Al2SbAs (Pmc21)

This crystal was modelled from InSb (Cmc21) by replacing In by Al, then making a 1 + 1 superlattice of Sb and As (11-20) planes.

Method
Structure relaxed by PBE in the program GPAW. Also run on that structure: the hybrid HSE06 (VASP) and r2SCAN (GPAW). Relaxed separately: the machine-learned potential PET-OMat-S.

Computing times, on virtual CPUs of a shared server
Method | k-points | One run
PBE (GPAW) | 6×4×4 | 98 s on 2 CPUs
r2SCAN (GPAW) | 6×4×4 | 4.9 min on 4 CPUs
HSE06 (VASP) | 4×2×2 | not given
PET-OMat-S | n/a | under 1 s on 1 CPU
One run is the wall time to compute the 8-atom cell from scratch, at fixed geometry with those k-points, plus any analysis of its bands, orbitals and charges, which differs between methods.

Properties
Band gap (eV): PBE gives 0.88, HSE06 gives 1.56, r2SCAN gives 1.27
Formation energy (eV/atom): PBE gives −0.303, PET-OMat-S gives −0.292
Volume per atom (Å³): PBE gives 26.66, PET-OMat-S gives 26.71
Bulk modulus (GPa): PET-OMat-S gives 58
Harmonic-mean electron mass (m_e): PBE gives 0.132
Harmonic-mean hole mass (m_e): PBE gives 0.23

In PBE the gap is direct in this ordered cell; the valence edge is mainly Sb p and As p; the conduction edge is mainly Al s and As s.

Stability
At 0 K, PET-OMat-S finds no imaginary vibration in a supercell of 32 atoms.

Structure
The crystal is orthorhombic (Pmc21). Its primitive cell in POSCAR format:
Al2SbAs
1.0
0 0 4.2176
6.9303 0 0
0 7.2977 0
Al As Sb
4 2 2
Direct
0 0.4991 0.3476
0.5 0.5252 0.8182
0 0.9991 0.6524
0.5 0.0252 0.1818
0 0.1376 0.3376
0 0.6376 0.6624
0.5 0.1381 0.8304
0.5 0.6381 0.1696

Al has 2 As at 2.49 to 2.52 and 2 Sb at 2.66 to 2.68 Å.